Tetragonal KAu2P2 from first principles

This crystal was modelled from KRh2P2 (I4/mmm) by replacing Rh by Au.

How was it computed?
r2SCAN: meta-GGA DFT (our DFT code), gave the structure
HSE06: hybrid DFT (our DFT code), relaxed for itself

Computing times, on virtual CPUs of a shared AMD EPYC server
Method | k-points | One run
r2SCAN (our DFT code) | 9×9×9 | 40 s on 1 CPU
r2SCAN (VASP) | 9×9×9 | not given
r2SCAN+SOC (our DFT code) | 9×9×9 | 56 s on 1 CPU
HSE06 (our DFT code) | 7×7×7 | 27 s on 4 CPUs
HISS (our DFT code) | 7×7×7 | 29 s on 4 CPUs
One run is the wall time to compute the 5-atom cell from scratch, at fixed geometry with those k-points, plus any analysis of its bands, orbitals and charges, which differs between methods.

The cell's proportions changed by 47% as it relaxed. A machine-learned potential finds that this structure, once disturbed, distorts and gains at least 103 meV per atom. The formation energy's elemental references include orthorhombic P. The plasma energy is the unscreened one, from the bands' slopes on the Fermi surface, which was sampled on a fine grid of its own, and not on the k-mesh. It is not the plasmon's energy, which is shifted by transitions between bands. Among metals that have been measured, Drude fits to optical data mostly come within 10% of such values for simple and noble metals. They are up to about 40% lower for transition metals and their compounds, and lower still for strongly correlated ones. The mean over directions is a root mean square. Spin-orbit coupling can matter with Au: in tests on metals with 5d elements, it lowered the plasma energy by 5% typically and 17% at most. The product ρλ of resistivity and mean free path follows from the Fermi surface alone, which was sampled on a fine grid of its own, and not on the k-mesh. It assumes one mean free path λ for all electrons, and gives neither ρ nor λ by itself. The smaller it is, the less resistivity a thin film's or wire's surfaces add. As a guide to real films it is rough: among metals that have been measured, fits to resistivity against thickness match it for some, and are larger for most, at times tenfold. The mean over directions is a harmonic one, and can be far from the value in any one direction: here the values in the basal plane and along c differ by a factor of up to 1.6. Spin-orbit coupling can matter with Au: in tests on W and Pt, it raised ρλ by 10 to 25%. HSE06 tends to make a metal's bands too wide and its moments too large, so a GGA is often nearer to measurement.

Where are the atoms?
The crystal is tetragonal (I4/mmm). Its primitive cell in extended XYZ format, in Å:
5
Lattice="0 -4.4602 0 -4.4602 0 0 2.2301 -2.2301 -4.9845" pbc="T T T"
P -2.23 -2.23 -1.102
P 0 -4.46 -3.883
K 0 0 0
Au -2.23 -4.46 -2.492
Au 0 -2.23 -2.492

What does the calculation predict?
Property | r2SCAN | HSE06
Formation energy (eV/atom) | −0.191 | −0.131
Volume per atom (Å³) | 19.83 | 19.79
Drude plasma energy (mean over directions), in eV | 4.38 | n/a
Resistivity times mean free path, ρλ (mean over directions), in 10⁻¹⁶ Ω m² | 20.5 | n/a

It has no band gap in r2SCAN, and the states at the Fermi level are mainly P p and Au d. It has none in HSE06 or HISS either.

What is known of its stability?
At 0 K, PBEsol in our DFT code finds no imaginary vibration at the zone centre, though BEEF-vdW in the program VASP finds it unstable against strain.